Relaxed structures: RuS2

Films of RuS2 with (001) faces were cut to different thicknesses. Each has the bulk's composition, and bare surfaces. The in-plane lattice was held at the bulk's, and all atoms relaxed.

The (001) surface of RuS2 (Pnnm), 3.6 Å film, relaxed in r2SCAN:
6
Lattice="4.5644 0 0 0 5.6474 0 0 0 14.7992" pbc="T T F"
S 3.423 1.412 6.156
S 1.141 4.236 6.156
Ru 0 0 7.4
Ru 2.282 2.824 7.4
S 1.141 1.412 8.643
S 3.423 4.236 8.643

The (001) surface of RuS2 (Pnnm), 3.6 Å film, relaxed in PBE:
6
Lattice="4.5769 0 0 0 5.6679 0 0 0 14.7992" pbc="T T F"
S 3.432 1.417 6.149
S 1.144 4.251 6.149
Ru 0 0 7.4
Ru 2.288 2.834 7.399
S 1.144 1.417 8.65
S 3.433 4.25 8.65

The (001) surface of RuS2 (Pnnm), 9.0 Å film, relaxed in r2SCAN:
15
Lattice="4.5644 0 0 0 5.6474 0 0 0 20.1969" pbc="T T F"
S 3.131 0.659 6.479
S 1.434 4.989 6.479
Ru 2.282 2.824 6.733
Ru 0 0 8.269
S 0.932 2.131 8.325
S 3.633 3.517 8.325
S 3.196 0.655 10.098
Ru 2.282 2.824 10.098
S 1.368 4.993 10.098
Ru 0 0 11.928
S 0.932 2.131 11.872
S 3.633 3.517 11.872
Ru 2.282 2.824 13.464
S 3.131 0.659 13.717
S 1.434 4.989 13.717

The (001) surface of RuS2 (Pnnm), 9.0 Å film, relaxed in PBE:
15
Lattice="4.5769 0 0 0 5.6679 0 0 0 20.1969" pbc="T T F"
S 3.145 0.671 6.455
S 1.432 4.996 6.455
Ru 2.288 2.834 6.723
Ru 0 0 8.258
S 0.945 2.129 8.319
S 3.632 3.539 8.319
S 3.22 0.664 10.098
Ru 2.288 2.834 10.098
S 1.357 5.004 10.098
Ru 0 0 11.939
S 0.945 2.129 11.878
S 3.632 3.539 11.878
Ru 2.288 2.834 13.474
S 3.145 0.671 13.742
S 1.432 4.996 13.742

The (001) surface of RuS2 (Pnnm), 14.4 Å film, relaxed in r2SCAN:
24
Lattice="4.5644 0 0 0 5.6474 0 0 0 25.5946" pbc="T T F"
S 3.13 0.662 6.493
S 1.434 4.986 6.493
Ru 2.282 2.824 6.757
Ru 0 0 8.272
S 0.931 2.135 8.35
S 3.633 3.512 8.35
S 3.189 0.66 10.096
Ru 2.282 2.824 10.137
S 1.376 4.988 10.096
Ru 0 0 11.888
S 0.898 2.157 11.911
S 3.667 3.491 11.911
S 3.18 0.667 13.683
Ru 2.282 2.824 13.707
S 1.384 4.981 13.683
Ru 0 0 15.458
S 0.907 2.164 15.499
S 3.658 3.484 15.499
S 3.214 0.689 17.245
S 1.351 4.959 17.245
Ru 2.282 2.824 17.322
Ru 0 0 18.838
S 0.848 2.162 19.102
S 3.716 3.485 19.102

The (001) surface of RuS2 (Pnnm), 14.4 Å film, relaxed in PBE:
24
Lattice="4.5769 0 0 0 5.6679 0 0 0 25.5946" pbc="T T F"
S 3.145 0.674 6.454
S 1.432 4.994 6.454
Ru 2.288 2.834 6.732
Ru 0 0 8.246
S 0.945 2.133 8.33
S 3.631 3.535 8.33
S 3.212 0.67 10.078
Ru 2.288 2.834 10.125
S 1.365 4.998 10.078
Ru 0 0 11.881
S 0.914 2.157 11.908
S 3.663 3.511 11.908
S 3.203 0.677 13.687
Ru 2.288 2.834 13.713
S 1.374 4.991 13.687
Ru 0 0 15.469
S 0.924 2.164 15.516
S 3.653 3.504 15.516
S 3.234 0.701 17.265
Ru 2.288 2.834 17.349
S 1.343 4.967 17.265
Ru 0 0 18.863
S 0.856 2.16 19.141
S 3.721 3.508 19.141

The (001) surface of RuS2 (Pnnm), 19.8 Å film, relaxed in r2SCAN:
33
Lattice="4.5644 0 0 0 5.6474 0 0 0 30.9923" pbc="T T F"
S 3.131 0.662 6.508
S 1.434 4.986 6.508
Ru 2.282 2.824 6.771
Ru 0 0 8.288
S 0.932 2.135 8.364
S 3.633 3.513 8.364
S 3.189 0.659 10.112
Ru 2.282 2.824 10.15
S 1.376 4.988 10.112
Ru 0 0 11.907
S 0.898 2.156 11.924
S 3.666 3.492 11.924
S 3.181 0.663 13.705
Ru 2.282 2.824 13.71
S 1.383 4.984 13.705
Ru 0 0 15.496
S 0.899 2.159 15.496
S 3.666 3.489 15.496
S 3.181 0.663 17.287
Ru 2.282 2.824 17.282
S 1.383 4.984 17.287
Ru 0 0 19.085
S 0.898 2.156 19.068
S 3.666 3.492 19.068
Ru 2.282 2.824 20.843
S 3.189 0.659 20.881
S 1.376 4.988 20.881
S 0.932 2.135 22.628
S 3.633 3.513 22.628
Ru 0 0 22.704
Ru 2.282 2.824 24.221
S 3.131 0.662 24.484
S 1.434 4.986 24.484

The (001) surface of RuS2 (Pnnm), 19.8 Å film, relaxed in PBE:
33
Lattice="4.5769 0 0 0 5.6679 0 0 0 30.9923" pbc="T T F"
S 3.145 0.674 6.454
S 1.432 4.994 6.454
Ru 2.288 2.834 6.731
Ru 0 0 8.247
S 0.946 2.133 8.329
S 3.631 3.535 8.329
S 3.212 0.669 10.08
Ru 2.288 2.834 10.123
S 1.365 4.999 10.08
Ru 0 0 11.886
S 0.914 2.156 11.905
S 3.663 3.512 11.905
S 3.204 0.673 13.695
Ru 2.288 2.834 13.7
S 1.373 4.995 13.695
Ru 0 0 15.496
S 0.915 2.159 15.496
S 3.662 3.509 15.496
S 3.204 0.673 17.297
Ru 2.288 2.834 17.292
S 1.373 4.995 17.297
Ru 0 0 19.106
S 0.914 2.156 19.087
S 3.663 3.512 19.087
S 3.212 0.669 20.912
Ru 2.288 2.834 20.869
S 1.365 4.999 20.912
Ru 0 0 22.746
S 0.946 2.133 22.663
S 3.631 3.535 22.663
Ru 2.288 2.834 24.261
S 3.145 0.674 24.538
S 1.432 4.994 24.538
